Relaxed structures from a DFT study of Er on Si's site in SiC (F-43m)

They can include metastable forms and reference structures, such as a clean host or a free molecule. Learned potentials proposed many of the starting structures, and made any amorphous part.

A periodic cell (C36ErSi35, charge -1), relaxed in r2SCAN:
72
Lattice="0 -4.3567 8.7134 8.7134 0 4.3567 -4.3567 8.7134 0" pbc="T T T"
C -1.082 3.266 1.085
C 1.271 1.259 1.263
Si 2.219 0.022 2.212
Si 0.032 2.217 2.204
Si -2.176 4.356 2.176
Si 2.186 4.368 2.188
Si 0.001 6.536 2.179
C -1.078 1.099 3.243
C 1.095 -1.088 3.263
C 3.311 1.095 3.308
C 1.099 3.306 3.296
C -1.088 5.445 3.266
C 3.258 5.462 3.277
C 1.092 7.625 3.273
Si 0.006 0.019 4.329
Si -2.168 2.172 4.342
Si 6.503 2.22 4.331
Si 4.38 0.004 4.375
Si 2.19 2.19 4.36
Si 0.001 4.356 4.359
Si 4.34 4.384 4.36
Si -2.178 6.533 4.356
Si 2.144 6.508 4.388
C 3.271 -1.092 5.445
C 1.099 1.089 5.437
C -1.066 3.252 5.406
C -3.271 5.438 5.443
C 5.463 1.092 5.455
C 3.27 3.277 5.455
C 1.05 5.418 5.461
C 5.446 5.447 5.451
C 3.106 7.452 5.618
Si -0.022 -2.144 6.49
Si 2.181 -0.003 6.53
Si 0.002 2.168 6.525
Si 4.36 2.181 6.536
Si -2.158 4.324 6.498
Si 2.17 4.353 6.546
Si -0.014 6.526 6.541
Si 6.513 -0.023 6.566
Si 4.338 6.502 6.573
C -3.102 3.093 7.462
C 1.101 -1.106 7.618
C 5.404 -1.097 7.64
C -1.051 1.048 7.619
C 3.263 1.092 7.62
C 1.079 3.258 7.624
C 5.448 3.265 7.625
C -1.113 5.435 7.613
C 3.264 5.404 7.665
Si 2.216 -2.151 8.734
Si 6.52 -2.18 8.707
Si 0.02 -0.021 8.708
Si 4.354 0.001 8.709
Si -2.147 2.141 8.693
Si 2.175 2.177 8.717
Si 4.353 4.335 8.733
Si -0.028 4.353 8.694
C 5.395 -3.269 9.764
C 7.624 -1.053 9.75
C 3.29 -1.046 9.806
C 1.089 1.085 9.804
C 5.452 1.067 9.756
C -1.093 3.262 9.801
C 3.265 3.253 9.819
Si 4.354 -2.162 10.891
Si 6.537 0.006 10.874
Si 4.38 2.141 10.868
Si 2.138 4.379 10.857
C 7.444 -3.087 11.796
C 5.411 -1.04 11.98
Er 8.707 -4.346 13.065

A periodic cell (C36ErSi35, charge +1), relaxed in r2SCAN:
72
Lattice="0 -4.3567 8.7134 8.7134 0 4.3567 -4.3567 8.7134 0" pbc="T T T"
C -1.081 3.234 1.075
C 1.363 1.275 1.352
Si 2.258 -0.041 2.247
Si 0.007 2.216 2.245
Si -2.186 4.341 2.176
Si 2.188 4.37 2.186
Si -0.001 6.505 2.173
C 1.102 -1.106 3.271
C -1.088 1.09 3.255
C 3.324 1.088 3.316
C 1.122 3.292 3.298
C -1.09 5.422 3.261
C 3.264 5.456 3.27
C 1.084 7.603 3.26
Si 0.016 0.007 4.331
Si 4.383 -0.025 4.375
Si 2.197 2.169 4.372
Si 6.456 2.225 4.352
Si -0.002 4.356 4.365
Si 4.337 4.378 4.367
Si -2.174 6.513 4.352
Si 2.178 6.526 4.376
C 3.271 -1.11 5.441
C 1.097 1.073 5.44
C -1.074 3.249 5.417
C -3.275 5.424 5.435
C 1.077 5.428 5.448
C 5.451 5.433 5.447
C 5.453 1.081 5.451
C 3.271 3.267 5.453
C 3.187 7.534 5.538
Si -0.006 -2.137 6.441
Si 2.183 -0.021 6.522
Si 0 2.159 6.524
Si 4.351 2.17 6.537
Si -2.17 4.319 6.506
Si 2.173 4.349 6.538
Si 0 6.52 6.527
Si 4.351 6.518 6.54
Si 6.53 -0.027 6.551
C -3.172 3.169 7.532
C 1.085 -1.134 7.621
C 5.417 -1.093 7.624
C -1.07 1.057 7.619
C 3.258 1.073 7.614
C 1.081 3.249 7.613
C 5.442 3.254 7.619
C -1.102 5.43 7.608
C 3.267 5.422 7.638
Er -0.009 -4.076 8.69
Si 6.519 -2.188 8.686
Si 2.254 -2.147 8.709
Si 0.006 -0.02 8.703
Si 4.364 0.008 8.702
Si -2.175 2.152 8.698
Si 2.169 2.157 8.702
Si 6.533 2.175 8.705
Si -0.029 4.324 8.682
Si 4.344 4.333 8.709
C 5.385 -3.263 9.743
C 7.596 -1.053 9.746
C 3.294 -1.049 9.817
C 1.087 1.067 9.795
C 5.442 1.087 9.774
C -1.086 3.242 9.8
C 3.254 3.246 9.792
Si 2.095 4.316 10.808
Si 4.354 -2.18 10.887
Si 6.53 0.018 10.873
Si 4.365 2.169 10.886
C 7.328 -3.049 11.684
C 5.409 -1.044 11.954

A periodic cell (C36ErSi35, charge +1, atomic moments summing to 1.5 μB), relaxed in r2SCAN:
72
Lattice="0 -4.3567 8.7134 8.7134 0 4.3567 -4.3567 8.7134 0" pbc="T T T"
C -1.087 3.263 1.097
C 1.267 1.256 1.281
Si 2.22 0.002 2.235
Si 0.008 2.215 2.227
Si -2.183 4.355 2.192
Si 2.175 4.367 2.195
Si -0.004 6.527 2.189
C 1.093 -1.094 3.272
C -1.085 1.091 3.256
C 3.305 1.096 3.308
C 1.101 3.298 3.301
C -1.093 5.441 3.276
C 3.258 5.455 3.282
C 1.082 7.621 3.278
Si 0.009 0.014 4.338
Si 4.369 0 4.381
Si 2.19 2.187 4.37
Si 6.477 2.23 4.374
Si 0.009 4.364 4.361
Si 4.339 4.372 4.371
Si -2.176 6.536 4.36
Si 2.155 6.522 4.39
C 1.099 1.082 5.44
C -1.059 3.239 5.409
C 3.267 -1.094 5.452
C 5.449 1.091 5.463
C 3.266 3.275 5.46
C -3.277 5.433 5.452
C 1.062 5.431 5.464
C 5.442 5.443 5.457
C 3.17 7.523 5.554
Si 4.351 -2.179 6.537
Si -0.005 -2.122 6.475
Si 2.183 -0.002 6.532
Si 0.018 2.163 6.527
Si 4.352 2.183 6.544
Si -2.118 4.354 6.468
Si 2.17 4.354 6.547
Si 6.526 -0.018 6.552
Si 4.338 6.52 6.562
C -3.035 3.014 7.395
C 1.092 -1.106 7.625
C 5.414 -1.09 7.633
C -1.053 1.048 7.611
C 3.259 1.091 7.627
C 1.078 3.26 7.628
C 5.443 3.264 7.632
C -1.111 5.437 7.625
C 3.261 5.421 7.652
Er -4.286 4.415 8.6
Si 6.517 -2.18 8.698
Si 2.222 -2.139 8.728
Si 0.015 -0.018 8.723
Si 4.349 0 8.7
Si -2.122 2.105 8.736
Si 2.165 2.171 8.715
Si 6.542 2.172 8.694
Si -0.02 4.345 8.702
Si 4.346 4.343 8.718
C 5.397 -3.256 9.77
C 7.608 -1.06 9.757
C 3.286 -1.049 9.818
C 1.084 1.084 9.81
C 5.458 1.073 9.77
C -1.098 3.263 9.808
C 3.258 3.262 9.816
Si 4.331 2.11 10.842
Si 2.104 4.348 10.846
Si 4.346 -2.167 10.899
Si 6.534 0.001 10.88
C 7.388 -3.054 11.766
C 5.415 -1.048 11.973

A periodic cell (C36ErSi35, atomic moments summing to 0.8 μB), relaxed in r2SCAN:
72
Lattice="0 -4.3567 8.7134 8.7134 0 4.3567 -4.3567 8.7134 0" pbc="T T T"
C -1.072 3.252 1.09
C 1.257 1.22 1.25
Si 2.218 0.01 2.211
Si 0.044 2.202 2.218
Si -2.174 4.352 2.184
Si 2.187 4.362 2.191
Si 0.001 6.524 2.181
C 1.103 -1.097 3.268
C -1.076 1.093 3.251
C 3.31 1.086 3.307
C 1.105 3.298 3.3
C -1.083 5.436 3.272
C 3.265 5.454 3.277
C 1.095 7.618 3.279
Si 0.017 0.016 4.329
Si -2.164 2.173 4.348
Si 4.374 -0.001 4.376
Si 2.196 2.182 4.365
Si 6.465 2.252 4.369
Si 0.009 4.353 4.367
Si 4.341 4.38 4.37
Si -2.17 6.529 4.357
Si 2.162 6.504 4.393
C 3.275 -1.099 5.448
C 1.103 1.081 5.441
C -1.062 3.25 5.417
C -3.265 5.428 5.449
C 5.465 1.083 5.458
C 3.274 3.27 5.458
C 1.063 5.421 5.465
C 5.453 5.438 5.455
C 3.147 7.48 5.591
Si 0.013 -2.113 6.452
Si 2.188 -0.007 6.532
Si 0.009 2.163 6.53
Si 4.361 2.179 6.543
Si -2.15 4.315 6.513
Si 2.173 4.348 6.549
Si -0.007 6.524 6.543
Si 6.526 -0.029 6.569
Si 4.348 6.508 6.564
C -3.128 3.119 7.501
C 1.098 -1.114 7.626
C 5.41 -1.094 7.637
C -1.056 1.052 7.624
C 3.267 1.086 7.623
C 1.082 3.255 7.63
C 5.453 3.261 7.629
C -1.106 5.435 7.62
C 3.268 5.411 7.658
Si 2.221 -2.162 8.743
Si 6.52 -2.18 8.693
Si 0.017 -0.016 8.712
Si 4.361 0.005 8.713
Si -2.154 2.147 8.703
Si 2.176 2.166 8.716
Si -0.028 4.343 8.697
Si 4.355 4.337 8.724
C 7.611 -1.052 9.75
C 5.394 -3.255 9.764
C 3.287 -1.048 9.804
C 1.093 1.079 9.809
C 5.454 1.078 9.765
C -1.087 3.255 9.808
C 3.267 3.253 9.816
Si 2.101 4.338 10.822
Si 4.338 -2.164 10.892
Si 6.537 0.02 10.875
Si 4.382 2.145 10.88
C 7.343 -2.999 11.698
C 5.411 -1.041 11.964
Er 8.643 -4.249 13.001

A periodic cell (C72ErSi71, charge -1), relaxed in r2SCAN:
144
Lattice="-8.7134 -6.535 6.535 -8.7134 -6.535 -6.535 8.7134 -6.535 6.535" pbc="T T T"
Si -6.502 -6.503 -4.323
C -7.627 -7.621 -3.271
C -5.407 -5.438 -3.226
Si -8.714 -10.91 -2.159
Si -10.896 -8.723 -2.17
Si -6.541 -8.707 -2.181
Si -8.713 -6.534 -2.183
Si -4.342 -6.53 -2.161
C -11.986 -9.805 -1.084
C -7.62 -9.807 -1.086
C -3.306 -9.76 -1.097
C -9.797 -7.63 -1.09
C -5.459 -7.611 -1.088
C -3.254 -5.447 -1.078
Si -10.898 -10.894 0.002
Si -6.528 -10.894 -0.001
Si -2.211 -10.857 -0.031
Si -8.713 -8.719 0
Si -4.371 -8.695 -0.005
Si 0 -8.717 -0.001
Si -6.55 -6.534 -0.001
Si -2.164 -6.535 0
Si -4.371 -4.374 0.003
Si 0 -4.353 0
Si -2.211 -2.213 0.031
Er 0 0.001 -0.001
C -11.987 -11.979 1.09
C -7.619 -11.992 1.078
C -3.261 -11.983 1.087
C -9.805 -9.808 1.086
C -5.439 -9.805 1.084
C -1.087 -9.804 1.086
C -7.629 -7.63 1.09
C -3.255 -7.622 1.077
C 1.084 -7.624 1.094
C -5.459 -5.457 1.087
C -1.085 -5.445 1.095
C -3.307 -3.309 1.096
C 1.086 -3.265 1.087
C 1.263 -11.804 1.264
C -1.263 -1.263 1.264
Si -10.898 -13.069 2.175
Si -6.528 -13.072 2.176
Si -2.211 -13.101 2.213
Si -13.063 -10.881 2.188
Si -8.712 -10.911 2.159
Si -4.349 -10.896 2.174
Si 0.029 -10.857 2.211
Si -10.885 -8.709 2.181
Si -6.53 -8.724 2.17
Si -2.173 -8.715 2.173
Si 2.183 -8.704 2.188
Si -8.713 -6.535 2.183
Si -4.343 -6.539 2.16
Si 0 -6.534 2.184
Si -2.184 -4.364 2.188
Si 2.173 -4.354 2.174
Si -0.03 -2.212 2.212
C -7.623 -9.844 3.226
C -5.407 -7.631 3.225
C -11.986 -14.154 3.264
C -7.62 -14.157 3.262
C -3.306 -14.166 3.309
C -9.805 -11.984 3.262
C -5.44 -11.986 3.265
C -1.086 -11.983 3.264
C -11.971 -9.797 3.273
C -3.258 -9.807 3.261
C 1.089 -9.76 3.308
C -9.799 -7.622 3.271
C -1.093 -7.62 3.272
C 3.273 -7.619 3.27
C -3.274 -5.45 3.27
C 1.092 -5.448 3.273
C -1.09 -3.309 3.309
C 3.258 -3.261 3.262
Si -10.896 -15.24 4.346
Si -8.712 -13.07 4.35
Si -6.53 -10.9 4.347
Si -8.684 -8.748 4.323
Si -4.35 -8.724 4.346
Si -6.502 -6.566 4.322
Si 4.349 -4.346 4.347
Si -6.54 -15.251 4.361
Si -4.37 -13.075 4.375
Si -10.886 -10.889 4.361
Si -2.173 -10.896 4.353
Si 2.183 -10.881 4.364
Si 0 -8.693 4.375
Si 4.364 -8.708 4.36
Si -2.185 -6.536 4.359
Si 2.185 -6.533 4.359
Si -4.364 -4.36 4.361
C -7.451 -7.8 5.271
C -7.627 -16.34 5.448
C -9.797 -14.159 5.44
C -7.629 -11.981 5.44
C -3.254 -11.993 5.447
C 1.084 -11.974 5.445
C -9.8 -9.8 5.449
C -5.407 -9.845 5.438
C -1.093 -9.797 5.448
C -3.274 -7.626 5.443
C 5.452 -7.622 5.448
C -5.452 -5.448 5.447
C 3.273 -5.444 5.444
C -5.458 -14.158 5.458
C 3.273 -9.798 5.45
C 1.093 -7.613 5.456
C -1.093 -5.456 5.456
Si -4.342 -15.23 6.54
Si -6.549 -13.07 6.535
Si -2.164 -13.07 6.535
Si -4.343 -10.91 6.531
Si 0 -10.885 6.535
Si -6.503 -8.748 6.504
Si -2.186 -8.71 6.533
Si 2.185 -8.71 6.536
Si -4.366 -6.535 6.534
Si 0 -6.534 6.535
Si 4.365 -6.534 6.535
Si -6.502 -17.392 6.565
C -5.407 -16.295 7.631
C -3.254 -14.147 7.623
C -5.459 -11.982 7.613
C -1.084 -11.975 7.624
C -3.273 -9.799 7.619
C 1.093 -9.797 7.62
C -5.452 -7.622 7.621
C -1.093 -7.614 7.613
C 3.274 -7.625 7.625
Si -4.371 -13.065 8.695
Si -2.183 -10.882 8.704
Si 2.172 -10.896 8.715
Si -4.364 -8.709 8.709
Si -0.001 -8.694 8.694
Si 4.35 -8.723 8.723
C -3.306 -11.973 9.761
C 1.087 -11.984 9.805
C -1.09 -9.761 9.76
C 3.258 -9.808 9.807
Si -2.211 -13.039 10.857
Si -0.029 -10.857 10.857
C -1.263 -11.805 11.806

A periodic cell (C72ErSi71, charge +1, atomic moments summing to 1.5 μB), relaxed in r2SCAN:
144
Lattice="-8.7134 -6.535 6.535 -8.7134 -6.535 -6.535 8.7134 -6.535 6.535" pbc="T T T"
C -9.908 -7.731 -5.337
Si -8.728 -8.725 -4.333
Si -6.509 -6.517 -4.319
C -5.453 -9.795 -3.273
C -7.621 -7.62 -3.267
C -5.415 -5.439 -3.238
Si -13.064 -10.884 -2.18
Si -8.711 -10.9 -2.168
Si -10.89 -8.717 -2.177
Si -6.54 -8.708 -2.178
Si -8.71 -6.532 -2.18
Si -4.345 -6.528 -2.165
C -14.162 -11.98 -1.088
C -11.982 -9.8 -1.088
C -7.619 -9.804 -1.087
C -3.299 -9.763 -1.108
C -9.797 -7.625 -1.092
C -5.451 -7.614 -1.089
C -3.256 -5.447 -1.08
Si -4.355 -13.067 -0.001
Si -10.894 -10.892 -0.004
Si -6.531 -10.892 -0.004
Si -2.241 -10.827 0.022
Si -8.712 -8.716 -0.005
Si -4.371 -8.691 0.002
Si 0.001 -8.709 0
Si -6.543 -6.53 -0.003
Si -2.164 -6.531 0
Si -4.362 -4.364 0
Si -2.197 -2.199 0.021
C -14.162 -14.155 1.089
C -11.986 -11.978 1.086
C -7.617 -11.988 1.08
C -3.263 -11.981 1.09
C -9.803 -9.804 1.084
C -5.437 -9.805 1.082
C -1.082 -9.802 1.09
C -7.624 -7.626 1.089
C -3.254 -7.623 1.082
C 1.088 -7.624 1.09
C -5.451 -5.451 1.087
C -1.083 -5.442 1.093
C -3.288 -3.291 1.092
C 1.088 -3.267 1.09
C 1.23 -11.84 1.237
Si -13.069 -15.246 2.181
Si -4.355 -15.25 2.182
Si -10.896 -13.066 2.172
Si -6.526 -13.071 2.173
Si -2.188 -13.085 2.202
Si -13.065 -10.886 2.184
Si -8.717 -10.914 2.153
Si -4.352 -10.892 2.18
Si 0.019 -10.865 2.216
Si -10.895 -8.719 2.169
Si -6.528 -8.722 2.157
Si -2.17 -8.708 2.182
Si 2.181 -8.706 2.185
Si -8.713 -6.535 2.169
Si -4.333 -6.526 2.157
Si 0.003 -6.533 2.182
Si -2.176 -4.357 2.184
Si 2.175 -4.359 2.182
C -7.61 -9.84 3.225
C -5.407 -7.641 3.227
C -5.448 -16.338 3.269
C -11.984 -14.15 3.263
C -7.618 -14.157 3.262
C -3.286 -14.16 3.289
C -9.804 -11.982 3.261
C -5.438 -11.986 3.263
C -1.084 -11.979 3.268
C -11.974 -9.799 3.269
C -3.255 -9.806 3.262
C 1.092 -9.769 3.297
C -9.8 -7.622 3.268
C -1.087 -7.619 3.271
C 3.272 -7.621 3.268
C -3.268 -5.445 3.268
C 1.093 -5.448 3.271
C -1.084 -3.289 3.29
Si -8.699 -17.351 4.289
Si -10.895 -15.227 4.346
Si -8.711 -13.068 4.348
Si -6.527 -10.909 4.345
Si -8.727 -8.788 4.293
Si -4.335 -8.721 4.347
Si -6.459 -6.522 4.289
Si 4.34 -4.346 4.347
Si -6.528 -15.242 4.355
Si -4.36 -13.073 4.365
Si -10.893 -10.896 4.356
Si -2.169 -10.893 4.356
Si 2.183 -10.883 4.362
Si 0.004 -8.696 4.371
Si 4.355 -8.716 4.356
Si -2.177 -6.531 4.356
Si 2.183 -6.534 4.358
C -7.381 -7.874 5.203
C -7.622 -16.339 5.448
C -9.797 -14.158 5.44
C -7.625 -11.979 5.439
C -3.256 -11.987 5.445
C 1.089 -11.975 5.445
C -9.802 -9.803 5.445
C -5.409 -9.837 5.426
C -1.089 -9.797 5.448
C 3.273 -9.8 5.449
C -3.269 -7.623 5.441
C 5.448 -7.624 5.446
C -1.09 -5.449 5.45
C 3.273 -5.443 5.443
C -5.45 -14.156 5.452
C 1.094 -7.614 5.453
Si -4.343 -15.233 6.534
Si -6.542 -13.071 6.532
Si -2.165 -13.07 6.531
Si -8.711 -10.893 6.535
Si -4.338 -10.911 6.535
Si 0.004 -10.884 6.531
Si -2.178 -8.709 6.53
Si 2.187 -8.708 6.532
Si -4.354 -6.537 6.533
Si 0.002 -6.531 6.53
Si -6.497 -17.39 6.56
Si -6.472 -8.78 6.556
C -5.415 -16.303 7.629
C -3.256 -14.149 7.621
C -5.454 -11.979 7.615
C -1.084 -11.975 7.624
C -3.272 -9.796 7.616
C 1.094 -9.796 7.621
C -1.093 -7.613 7.613
C 3.276 -7.624 7.623
Si -4.376 -13.075 8.691
Si -2.183 -10.881 8.692
Si 2.186 -10.882 8.704
Si 0.009 -8.687 8.688
C -3.304 -11.962 9.761
C 1.088 -11.983 9.804
C -1.101 -9.762 9.761
Si -2.25 -13.083 10.828
C -1.337 -11.738 11.738
Er 0.035 -13.036 12.922

A periodic cell (C72ErSi71, atomic moments summing to 0.8 μB), relaxed in r2SCAN:
144
Lattice="-8.7134 -6.535 6.535 -8.7134 -6.535 -6.535 8.7134 -6.535 6.535" pbc="T T T"
Si -6.511 -6.518 -4.329
C -5.457 -9.796 -3.273
C -7.625 -7.624 -3.267
C -5.421 -5.438 -3.235
Si -4.379 -10.878 -2.187
Si -10.894 -8.721 -2.174
Si -6.543 -8.709 -2.178
Si -8.714 -6.535 -2.183
Si -4.353 -6.527 -2.165
C -14.164 -11.978 -1.09
C -9.803 -11.985 -1.083
C -5.44 -11.98 -1.087
C -11.986 -9.802 -1.086
C -7.623 -9.806 -1.085
C -3.311 -9.753 -1.106
C -9.8 -7.626 -1.091
C -5.459 -7.614 -1.085
C -3.259 -5.449 -1.08
Si -4.353 -13.069 0.003
Si -10.898 -10.894 -0.002
Si -6.535 -10.893 0
Si -2.254 -10.814 0.014
Si -8.715 -8.715 -0.003
Si -4.378 -8.686 0.007
Si 0 -8.711 0.001
Si -6.549 -6.532 0.002
Si -2.169 -6.532 0.002
Si -4.364 -4.371 0.006
Si 0 -4.351 0.001
Si -2.2 -2.211 0.029
C -14.161 -14.159 1.091
C -5.441 -14.158 1.092
C -9.807 -14.146 1.081
C -11.989 -11.976 1.087
C -7.625 -11.986 1.083
C -3.263 -11.979 1.091
C -9.807 -9.803 1.083
C -5.443 -9.805 1.086
C -1.086 -9.805 1.089
C -7.63 -7.628 1.091
C -3.257 -7.621 1.085
C 1.086 -7.625 1.091
C -5.455 -5.456 1.089
C -1.084 -5.447 1.092
C -3.296 -3.299 1.097
C 1.091 -3.27 1.09
C 1.235 -11.842 1.238
C -1.224 -1.232 1.233
Si -13.076 -15.243 2.175
Si -8.707 -15.22 2.152
Si -10.901 -13.062 2.172
Si -6.532 -13.068 2.175
Si -2.198 -13.097 2.212
Si -13.068 -10.886 2.187
Si -8.718 -10.903 2.163
Si -4.357 -10.889 2.185
Si 0.028 -10.867 2.215
Si -10.892 -8.716 2.175
Si -6.533 -8.72 2.173
Si -2.174 -8.709 2.185
Si 2.18 -8.706 2.187
Si -8.715 -6.535 2.179
Si -4.346 -6.535 2.169
Si 0.002 -6.534 2.182
Si -2.178 -4.364 2.186
Si 2.173 -4.357 2.175
Si -0.016 -2.204 2.202
C -9.817 -16.29 3.221
C -7.626 -9.833 3.234
C -5.417 -7.631 3.235
C -5.453 -16.339 3.273
C -7.623 -14.153 3.265
C -3.298 -14.163 3.298
C -11.989 -14.148 3.264
C -9.809 -11.982 3.262
C -5.444 -11.984 3.266
C -1.09 -11.979 3.267
C -11.976 -9.798 3.27
C -3.261 -9.804 3.265
C 1.091 -9.769 3.302
C -9.802 -7.623 3.272
C -1.088 -7.62 3.273
C 3.273 -7.62 3.271
C 1.095 -5.451 3.273
C -3.269 -5.449 3.271
C -1.088 -3.297 3.298
Si -8.702 -17.35 4.282
Si -10.901 -15.223 4.345
Si -8.688 -8.747 4.336
Si -6.5 -6.564 4.335
Si -6.534 -15.243 4.357
Si -8.717 -13.064 4.351
Si -4.366 -13.071 4.369
Si -10.891 -10.891 4.36
Si -6.533 -10.896 4.351
Si -2.174 -10.892 4.358
Si 2.181 -10.886 4.368
Si -4.35 -8.718 4.354
Si 0 -8.698 4.374
Si 4.356 -8.719 4.359
Si -2.181 -6.534 4.36
Si 2.182 -6.535 4.361
Si -4.358 -4.358 4.358
Si 0.001 -4.37 4.367
C -10.081 -18.238 5.17
C -7.477 -7.772 5.309
C -7.626 -16.34 5.448
C -9.799 -14.159 5.442
C -7.631 -11.979 5.44
C -3.26 -11.987 5.447
C 1.082 -11.977 5.448
C -9.804 -9.801 5.447
C -5.419 -9.832 5.439
C -3.272 -7.62 5.445
C 5.449 -7.623 5.448
C -5.457 -14.153 5.454
C -1.092 -9.797 5.451
C 3.272 -9.802 5.454
C 1.093 -7.616 5.456
Er -8.796 -19.514 6.448
Si -4.349 -15.235 6.534
Si -6.549 -13.067 6.532
Si -2.169 -13.068 6.531
Si -4.349 -10.901 6.527
Si -0.001 -10.885 6.535
Si -6.51 -8.739 6.52
Si -2.184 -8.706 6.531
Si 2.185 -8.71 6.536
Si -4.366 -6.534 6.535
Si 0 -6.531 6.532
Si -6.502 -17.403 6.564
C -5.418 -16.303 7.631
C -3.258 -14.151 7.619
C -5.455 -11.982 7.612
C -1.086 -11.976 7.627
C -3.274 -9.796 7.616
C 1.093 -9.798 7.624
Si -4.378 -13.074 8.687
Si -2.188 -10.879 8.691
Si 2.182 -10.893 8.712
Si 4.353 -8.72 8.721
C -3.313 -11.961 9.758
C 1.087 -11.983 9.807
Si -2.254 -13.082 10.818

A periodic cell (C36ErSi35, charge +1), relaxed in HSE06:
72
Lattice="0 -4.3567 8.7134 8.7134 0 4.3567 -4.3567 8.7134 0" pbc="T T T"
C -1.086 3.268 1.102
C 1.219 1.21 1.226
Si 2.203 0.018 2.215
Si 0.025 2.2 2.211
Si -2.178 4.357 2.201
Si 2.176 4.361 2.192
Si -0.001 6.529 2.193
C 1.093 -1.089 3.276
C -1.083 1.096 3.259
C 3.299 1.094 3.301
C 1.1 3.29 3.296
C -1.089 5.446 3.28
C 3.258 5.454 3.282
C 1.09 7.624 3.281
Si 0.011 0.024 4.336
Si -2.168 2.172 4.343
Si 4.366 0.008 4.376
Si 2.192 2.186 4.369
Si 6.467 2.252 4.395
Si 0.014 4.358 4.356
Si 4.339 4.378 4.376
Si -2.17 6.546 4.357
Si 2.15 6.514 4.397
C 1.101 1.085 5.445
C -1.056 3.243 5.411
C 3.272 -1.089 5.453
C 5.453 1.092 5.464
C 3.27 3.275 5.462
C -3.271 5.44 5.456
C 1.063 5.425 5.466
C 5.446 5.445 5.463
C 3.158 7.508 5.573
Si 4.353 -2.178 6.539
Si 0.017 -2.099 6.466
Si 2.188 0.002 6.535
Si 0.017 2.165 6.53
Si -2.105 4.364 6.467
Si 6.524 -0.015 6.563
Si 4.354 2.184 6.55
Si 2.174 4.354 6.55
Si 4.343 6.52 6.573
C -3.018 3.007 7.388
C 1.097 -1.101 7.628
C 5.418 -1.095 7.638
C -1.053 1.05 7.616
C 3.263 1.092 7.631
C 1.083 3.259 7.63
C 5.446 3.266 7.638
C -1.105 5.44 7.624
C 3.265 5.418 7.659
Si 2.209 -2.156 8.743
Si 6.523 -2.179 8.701
Si 0.018 -0.02 8.725
Si 4.348 -0.008 8.705
Si 2.166 2.168 8.716
Si -0.024 4.344 8.697
Si 4.353 4.345 8.725
Si -2.112 2.104 8.751
C 5.397 -3.256 9.769
C 3.283 -1.056 9.811
C 7.612 -1.055 9.76
C 1.086 1.085 9.813
C 5.459 1.067 9.771
C -1.091 3.263 9.811
C 3.262 3.261 9.823
Si 4.332 2.099 10.838
Si 2.091 4.34 10.831
Si 4.344 -2.166 10.898
Si 6.537 0.002 10.885
C 7.362 -3.01 11.735
C 5.413 -1.046 11.975
Er 4.359 4.371 12.902

A periodic cell (C36ErSi35, charge -1), relaxed in HSE06:
72
Lattice="0 -4.3567 8.7134 8.7134 0 4.3567 -4.3567 8.7134 0" pbc="T T T"
C -1.08 3.263 1.086
C 1.277 1.265 1.269
Si 2.223 0.03 2.215
Si 0.042 2.221 2.209
Si -2.175 4.357 2.173
Si 2.188 4.374 2.19
Si 0.001 6.537 2.178
C -1.076 1.097 3.238
C 1.095 -1.088 3.258
C 3.316 1.096 3.311
C 1.108 3.31 3.301
C -1.089 5.447 3.265
C 3.261 5.468 3.28
C 1.093 7.625 3.274
Si 0.006 0.017 4.325
Si -2.166 2.171 4.338
Si 6.499 2.226 4.324
Si 4.38 0.003 4.378
Si 2.196 2.19 4.364
Si 0.001 4.354 4.356
Si 4.341 4.387 4.363
Si -2.182 6.533 4.354
Si 2.138 6.505 4.397
C 3.269 -1.094 5.444
C 1.102 1.085 5.433
C -1.06 3.247 5.403
C -3.27 5.438 5.447
C 5.464 1.093 5.454
C 3.27 3.28 5.458
C 1.045 5.412 5.463
C 5.447 5.453 5.452
C 3.097 7.445 5.627
Si -0.032 -2.143 6.488
Si 2.181 -0.005 6.53
Si 0.007 2.162 6.522
Si 4.364 2.184 6.536
Si -2.153 4.316 6.494
Si -0.017 6.523 6.542
Si 6.505 -0.03 6.57
Si 2.167 4.351 6.551
Si 4.328 6.497 6.578
C -3.093 3.083 7.453
C 1.1 -1.109 7.616
C 5.397 -1.099 7.644
C -1.044 1.042 7.615
C 3.263 1.094 7.616
C 1.076 3.255 7.626
C 5.451 3.268 7.625
C -1.117 5.433 7.616
C 3.26 5.4 7.671
Si 6.516 -2.18 8.709
Si 2.218 -2.146 8.742
Si 0.022 -0.025 8.708
Si 4.354 0.007 8.708
Si -2.141 2.134 8.684
Si 2.176 2.176 8.716
Si 4.354 4.336 8.736
Si -0.03 4.352 8.696
C 7.624 -1.051 9.745
C 5.389 -3.266 9.764
C 3.293 -1.039 9.807
C 1.089 1.086 9.803
C 5.456 1.067 9.754
C -1.096 3.261 9.8
C 3.261 3.257 9.819
Si 4.354 -2.157 10.894
Si 6.539 0.004 10.871
Si 4.385 2.141 10.86
Si 2.133 4.388 10.855
C 7.437 -3.081 11.793
C 5.409 -1.032 11.979
Er 8.707 -4.346 13.065
